Relaxed structures: C6H4S4

Hydrostatic pressure was applied to C6H4S4. The atoms and the lattice relaxed at each pressure.

C6H4S4 (P21/c), relaxed in r2SCAN+D3(BJ)-ATM:
{"group": "P2_1/c", "cell": {"a": 13.732, "b": 3.913, "c": 18.047, "beta": 127.57}, "sites": [["C", "4e", 0.001, 0.0744, 0.0343], ["C", "4e", 0.0562, 0.6483, 0.8677], ["C", "4e", 0.0664, 0.1716, 0.6901], ["C", "4e", 0.4311, 0.6717, 0.3091], ["C", "4e", 0.4463, 0.1484, 0.1338], ["C", "4e", 0.4984, 0.5744, 0.9655], ["H", "4e", 0.111, 0.5393, 0.8492], ["H", "4e", 0.1247, 0.0813, 0.7615], ["H", "4e", 0.3721, 0.5815, 0.2376], ["H", "4e", 0.3922, 0.0395, 0.153], ["S", "4e", 0.1327, 0.7057, 0.4815], ["S", "4e", 0.138, 0.1523, 0.1463], ["S", "4e", 0.3607, 0.6526, 0.8539], ["S", "4e", 0.3686, 0.2057, 0.5199]]}

C6H4S4 (P21/c), at 1.5 GPa, relaxed in r2SCAN+D3(BJ)-ATM:
{"group": "P2_1/c", "cell": {"a": 13.349, "b": 3.753, "c": 17.584, "beta": 127.29}, "sites": [["C", "4e", 0.0009, 0.0796, 0.0348], ["C", "4e", 0.0585, 0.631, 0.8655], ["C", "4e", 0.067, 0.1556, 0.6936], ["C", "4e", 0.432, 0.6557, 0.306], ["C", "4e", 0.4425, 0.1311, 0.1351], ["C", "4e", 0.4989, 0.5796, 0.9651], ["H", "4e", 0.1147, 0.5179, 0.8463], ["H", "4e", 0.1263, 0.0611, 0.7665], ["H", "4e", 0.3723, 0.5613, 0.2331], ["H", "4e", 0.3866, 0.0181, 0.1546], ["S", "4e", 0.1362, 0.7201, 0.4819], ["S", "4e", 0.1408, 0.1626, 0.1486], ["S", "4e", 0.3586, 0.6628, 0.8515], ["S", "4e", 0.3643, 0.22, 0.5187]]}

C6H4S4 (P21/c), at 3 GPa, relaxed in r2SCAN+D3(BJ)-ATM:
{"group": "P2_1/c", "cell": {"a": 13.125, "b": 3.657, "c": 17.326, "beta": 127.17}, "sites": [["C", "4e", 0.0007, 0.0829, 0.0351], ["C", "4e", 0.0604, 0.6198, 0.8648], ["C", "4e", 0.0669, 0.1454, 0.6953], ["C", "4e", 0.4322, 0.6454, 0.3044], ["C", "4e", 0.4404, 0.1199, 0.1358], ["C", "4e", 0.4991, 0.583, 0.9649], ["H", "4e", 0.1178, 0.5039, 0.8455], ["H", "4e", 0.1266, 0.0481, 0.7691], ["H", "4e", 0.3722, 0.5483, 0.2306], ["H", "4e", 0.3834, 0.0042, 0.1553], ["S", "4e", 0.1386, 0.7296, 0.4827], ["S", "4e", 0.1423, 0.1687, 0.1499], ["S", "4e", 0.3572, 0.669, 0.8502], ["S", "4e", 0.3619, 0.2296, 0.5178]]}

C6H4S4 (P21/c), at 4.5 GPa, relaxed in r2SCAN+D3(BJ)-ATM:
{"group": "P2_1/c", "cell": {"a": 12.957, "b": 3.586, "c": 17.128, "beta": 127.05}, "sites": [["C", "4e", 0.0005, 0.0856, 0.0352], ["C", "4e", 0.0622, 0.6104, 0.8645], ["C", "4e", 0.0664, 0.1366, 0.6963], ["C", "4e", 0.4322, 0.6367, 0.3032], ["C", "4e", 0.4391, 0.1106, 0.1363], ["C", "4e", 0.4992, 0.5856, 0.9647], ["H", "4e", 0.1205, 0.0079, 0.3452], ["H", "4e", 0.1263, 0.0366, 0.7707], ["H", "4e", 0.3719, 0.537, 0.2288], ["H", "4e", 0.3812, 0.5073, 0.656], ["S", "4e", 0.1405, 0.7372, 0.4835], ["S", "4e", 0.1432, 0.1738, 0.1508], ["S", "4e", 0.356, 0.6744, 0.8493], ["S", "4e", 0.3603, 0.2371, 0.5173]]}

C6H4S4 (P21/c), at 6 GPa, relaxed in r2SCAN+D3(BJ)-ATM:
{"group": "P2_1/c", "cell": {"a": 12.825, "b": 3.53, "c": 16.971, "beta": 126.96}, "sites": [["C", "4e", 0.0005, 0.0876, 0.0354], ["C", "4e", 0.0633, 0.6033, 0.8641], ["C", "4e", 0.0664, 0.1298, 0.6973], ["C", "4e", 0.4327, 0.6298, 0.3025], ["C", "4e", 0.4376, 0.1034, 0.1365], ["C", "4e", 0.4993, 0.5877, 0.9645], ["H", "4e", 0.1222, 0.0167, 0.3447], ["H", "4e", 0.1265, 0.0278, 0.7721], ["H", "4e", 0.3723, 0.528, 0.2276], ["H", "4e", 0.379, 0.5163, 0.6561], ["S", "4e", 0.1418, 0.7431, 0.4839], ["S", "4e", 0.1442, 0.178, 0.1515], ["S", "4e", 0.3553, 0.6784, 0.8486], ["S", "4e", 0.3587, 0.243, 0.5166]]}
